Ca2H2O2ClBr (P3m1)

Ca2H2O2ClBr was built from Sr2H2O2ClBr (P3m1) by replacing Sr by Ca.

Method
We optimised the atoms and lattice with plane-wave HSE06 in our DFT code, keeping the symmetry. We then ran RPA@r2SCAN (VASP) on the result. For comparison we relaxed it with r2SCAN (our DFT code) and the machine-learned potential SevenNet-0.

Computing times, on virtual CPUs of a shared Intel Xeon server
Method | k-points | One run
HSE06 (our DFT code) | 7×7×3 | 2 min on 2 CPUs
r2SCAN (our DFT code) | 7×7×3 | 51 s on 1 CPU
r2SCAN+rVV10 (VASP) | 7×7×3 | not given
OFR2 (VASP) | 7×7×3 | not given
DSH (our DFT code) | 4×4×2 | 1.7 min on 1 CPU
RPA@r2SCAN (VASP) | n/a | not given
HSE06+BSE (VASP) | 6×6×2 | not given
SevenNet-0 | n/a | under 1 s on 1 CPU
One run is the wall time to compute the 8-atom cell from scratch, at fixed geometry with those k-points, plus any analysis of its bands, orbitals and charges, which differs between methods. One run of DSH (our DFT code) leaves out the run for its permittivity. The time of a method with +BSE in its name includes its semilocal bands and screening, but not the run whose gap it borrows. The RPA's time for a cell covers about twenty starts of its program, on the primitive cell and several k-meshes, which count as one run.

The formation energy's elemental references include the Br2 molecule. The RPA's numerical error is about 5 meV per atom in a crystal with a clear gap and 15 in one without, or at times three times that, so it doesn't resolve smaller differences.

Properties
Property | Method and value
Band gap (eV) | HSE06 gives 5.70, r2SCAN gives 5.20
Formation energy (eV/atom) | HSE06 gives −2.174, r2SCAN gives −2.290, RPA@r2SCAN gives −2.284, SevenNet-0 gives −2.139
Volume per atom (Å³) | HSE06 gives 16.87, r2SCAN gives 16.59, SevenNet-0 gives 17.18
Bulk modulus (GPa) | SevenNet-0 gives 37
Harmonic-mean electron mass (m_e) | r2SCAN gives 0.403
Harmonic-mean hole mass (m_e) | r2SCAN gives 1.10

In HSE06 the gap is direct. The hybrid DSH in our DFT code disagrees on the band gap, giving 7.40 eV. Excitons were added by the Bethe-Salpeter equation (HSE06+BSE, in VASP), on PBEsol bands moved rigidly to the gap of HSE06. The equation's k-mesh and limited bands can put its refractive index 5% off, or 10% near the absorption edge. HSE06's gap is often 1 to 3 eV too narrow in a wide-gap crystal, and about 1 eV in a thin film, which puts the excitons too low by as much, and an index up to 15% too high. In HSE06+BSE, the mean refractive index at 589 nm is 1.91.

Stability
At 0 K, HSE06 finds no imaginary vibration at the zone centre.

Structure
Trigonal, P3m1 (No. 156), with a = 3.900 Å, c = 10.247 Å
H 1a (0, 0, 0.3276), 1a (0, 0, 0.8438)
O 1a (0, 0, 0.4216), 1a (0, 0, 0.9380)
Cl 1c (2/3, 1/3, 0.1772)
Br 1b (1/3, 2/3, 0.6783)
Ca 1b (1/3, 2/3, 0.0024), 1c (2/3, 1/3, 0.4852)